Relaxed structures: HfV2H4

Biaxial strain was applied to HfV2H4 in the (001) plane. Positive strain is tensile. Indices refer to the conventional cell of the ordered crystal (I41/a). The atoms and the rest of the lattice relaxed, so that the only stress is the imposed one.

HfV2H4 (I41/a), -0.5% biaxial strain in the (001) plane, relaxed in r2SCAN (VASP):
{"group": "I4_1/a", "origin": 2, "cell": {"a": 5.363, "c": 7.833}, "sites": [["H", "16f", 0.1804, 0.4317, 0.3137], ["Hf", "4a", 0, 0.25, 0.125], ["V", "8d", 0, 0, 0.5]]}

HfV2H4 (I41/a), -0.5% biaxial strain in the (001) plane, relaxed in PBE (VASP):
{"group": "I4_1/a", "origin": 2, "cell": {"a": 5.389, "c": 7.875}, "sites": [["H", "16f", 0.1804, 0.4321, 0.314], ["Hf", "4a", 0, 0.25, 0.125], ["V", "8d", 0, 0, 0.5]]}

HfV2H4 (I41/a), -1% biaxial strain in the (001) plane, relaxed in r2SCAN (VASP):
{"group": "I4_1/a", "origin": 2, "cell": {"a": 5.337, "c": 7.88}, "sites": [["H", "16f", 0.1792, 0.4311, 0.3141], ["Hf", "4a", 0, 0.25, 0.125], ["V", "8d", 0, 0, 0.5]]}

HfV2H4 (I41/a), -1% biaxial strain in the (001) plane, relaxed in PBE (VASP):
{"group": "I4_1/a", "origin": 2, "cell": {"a": 5.362, "c": 7.923}, "sites": [["H", "16f", 0.1791, 0.4315, 0.3143], ["Hf", "4a", 0, 0.25, 0.125], ["V", "8d", 0, 0, 0.5]]}

HfV2H4 (I41/a), -1.5% biaxial strain in the (001) plane, relaxed in r2SCAN (VASP):
{"group": "I4_1/a", "origin": 2, "cell": {"a": 5.31, "c": 7.929}, "sites": [["H", "16f", 0.1779, 0.4305, 0.3144], ["Hf", "4a", 0, 0.25, 0.125], ["V", "8d", 0, 0, 0.5]]}

HfV2H4 (I41/a), -1.5% biaxial strain in the (001) plane, relaxed in PBE (VASP):
{"group": "I4_1/a", "origin": 2, "cell": {"a": 5.335, "c": 7.973}, "sites": [["H", "16f", 0.1778, 0.4309, 0.3146], ["Hf", "4a", 0, 0.25, 0.125], ["V", "8d", 0, 0, 0.5]]}

HfV2H4 (I41/a), -1.5% biaxial strain in the (001) plane, other dimensions held, relaxed in r2SCAN (VASP):
{"group": "I4_1/a", "origin": 2, "cell": {"a": 5.31, "c": 7.79}, "sites": [["H", "16f", 0.18, 0.4311, 0.3138], ["Hf", "4a", 0, 0.25, 0.125], ["V", "8d", 0, 0, 0.5]]}

HfV2H4 (I41/a), -1.5% biaxial strain in the (001) plane, other dimensions held, relaxed in PBE (VASP):
{"group": "I4_1/a", "origin": 2, "cell": {"a": 5.335, "c": 7.831}, "sites": [["H", "16f", 0.18, 0.4314, 0.314], ["Hf", "4a", 0, 0.25, 0.125], ["V", "8d", 0, 0, 0.5]]}
